Y2Fe4SnSi3 (Amm2)

Y2Fe4SnSi3 was built from YMn2Si2 (I4/mmm) by replacing 25% of the Si by Sn in an ordered pattern, then replacing Mn by Fe.

Structure relaxed by r2SCAN in a DFT program. Relaxed separately: the hybrid HSE06, PBEsol and the machine-learned potential PET-OMat-S.

Computing times, on virtual CPUs of a shared AMD EPYC server
Method | k-points | One run
r2SCAN | 6×7×7 | 3 min on 2 CPUs
PBEsol | 6×7×7 | 3 min on 1 CPU
r2SCAN (second run) | 6×7×7 | 1.8 min on 2 CPUs
HSE06 | 6×7×7 | 1.8 min on 16 CPUs
PET-OMat-S | n/a | under 1 s on 1 CPU
PBEsol+DMFT (w2dynamics) | 8×6×8 | not given
One run is the wall time to compute the 10-atom cell from scratch, at fixed geometry with those k-points, plus any analysis of its bands, orbitals and charges, which differs between methods. DMFT's k-points and times are for primitive cells, which can have fewer atoms, and one run covers its bands and all the iterations of its loop.

r2SCAN tends to overstate a metal's moments. HSE06 tends to make a metal's bands too wide and its moments too large, so a GGA is often nearer to measurement. The density of states is a broadened average over interpolated bands, and can be 20% or more from the value at the Fermi level itself. The spins were started parallel, and another order may lie lower.

data_Y2Fe4SnSi3
_symmetry_space_group_name_H-M 'Amm2'
_symmetry_Int_Tables_number 38
_cell_length_a 5.631
_cell_length_b 5.603
_cell_length_c 10.705
_cell_angle_alpha 90
_cell_angle_beta 90
_cell_angle_gamma 90
loop_
_atom_site_label
_atom_site_fract_x
_atom_site_fract_y
_atom_site_fract_z
Sn1 0 0 0.6239
Si1 0.5 0 0.1058
Si2 0.5 0 0.8838
Si3 0 0 0.3766
Fe1 0.2781 0.2257 0.2564
Y1 0 0 0.9893
Y2 0.5 0 0.4949

At 0 K, r2SCAN finds no imaginary vibration at the zone centre.

Property | r2SCAN | HSE06 | PBEsol | PET-OMat-S
Formation energy (eV/atom) | −0.464 | −0.483 | −0.575 | −0.504
Spin moment per atom (μB) | 1.01 | 1.13 | 0.13 | n/a
Volume per atom (Å³) | 16.89 | 17.25 | 15.54 | 16.17
Bulk modulus (GPa) | n/a | n/a | 142 | 112
Density of states at E_F (states/eV per atom) | 0.41 | 0.24 | 0.99 | n/a
Shear modulus (GPa) | n/a | n/a | 55 | 41
Debye temperature from elasticity (K) | n/a | n/a | 389 | 340
Highest phonon at Γ (cm⁻¹) | 437 | n/a | 429 | 396

It has no band gap in r2SCAN. It has none in HSE06 either. Dynamical mean-field theory (PBEsol+DMFT in w2dynamics; U = 6.6 eV and J = 0.82 eV on Fe d) describes the paramagnet at 600 K. Such results depend on U and J. The paramagnet is a metal whose quasiparticles are damped, so its mass enhancement is rough. It has a mass enhancement of 2.5 and unscreened d moments of up to 1.2 μB.